Computed properties of TaWMoAs3 (P3m1)

TaWMoAs3 was derived from TaWMoP3 (P3m1; itself made from MoP by substitution) by replacing P by As.

The geometry is from PBEsol (VASP, 520 eV cutoff) under symmetry constraints. Values from the machine-learned potential PET-OMAD-S follow a separate relaxation.

Computing times, on virtual CPUs of a shared server
Method | k-points | One run
PBEsol (VASP) | 13×13×4 | 2.5 min on 1 CPU
revTPSS (VASP) | 13×13×4 | 2.6 min on 2 CPUs
PET-OMAD-S | n/a | under 1 s on 1 CPU
One run is the wall time to compute the 6-atom cell from scratch, at fixed geometry with those k-points, plus any analysis of its bands, orbitals and charges, which differs between methods.

The plasma energy is the unscreened one, from the bands' slopes on the Fermi surface, which was sampled on a fine grid of its own, and not on the k-mesh. It is not the plasmon's energy, which is shifted by transitions between bands. Among metals that have been measured, Drude fits to optical data mostly come within 10% of such values for simple and noble metals. They are up to about 40% lower for transition metals and their compounds, and lower still for strongly correlated ones. The mean over directions is a root mean square. Spin-orbit coupling can matter with Ta and W: in tests on metals with 5d elements, it lowered the plasma energy by 5% typically and 17% at most. The product ρλ of resistivity and mean free path follows from the Fermi surface alone, which was sampled on a fine grid of its own, and not on the k-mesh. It assumes one mean free path λ for all electrons, and gives neither ρ nor λ by itself. The smaller it is, the less resistivity a thin film's or wire's surfaces add. As a guide to real films it is rough: among metals that have been measured, fits to resistivity against thickness match it for some, and are larger for most, at times tenfold. The mean over directions is a harmonic one. Spin-orbit coupling can matter with Ta and W: in tests on W and Pt, it raised ρλ by 10 to 25%.

data_TaWMoAs3
_symmetry_space_group_name_H-M 'P3m1'
_symmetry_Int_Tables_number 156
_cell_length_a 3.333
_cell_length_b 3.333
_cell_length_c 10.154
_cell_angle_alpha 90
_cell_angle_beta 90
_cell_angle_gamma 120
loop_
_atom_site_label
_atom_site_fract_x
_atom_site_fract_y
_atom_site_fract_z
As1 0.3333 0.6667 0.1614
As2 0.3333 0.6667 0.5056
As3 0.3333 0.6667 0.8328
Mo1 0 0 0.6698
Ta1 0 0 0.334
W1 0 0 0.9964

At 0 K, PET-OMAD-S finds no imaginary vibration in a supercell of 24 atoms.

Method | Formation energy (eV/atom) | Volume per atom (Å³) | Drude plasma energy (mean over directions), in eV | Resistivity times mean free path, ρλ (mean over directions), in 10⁻¹⁶ Ω m²
PBEsol | −0.255 | 16.28 | 4.26 | 13.3
PET-OMAD-S | −0.257 | 16.20 | n/a | n/a

It has no band gap in PBEsol, and the states at the Fermi level are mainly Mo d, Ta d and W d. Local-orbital PBE in the program SIESTA disagrees on the formation energy, giving −0.130 eV/atom.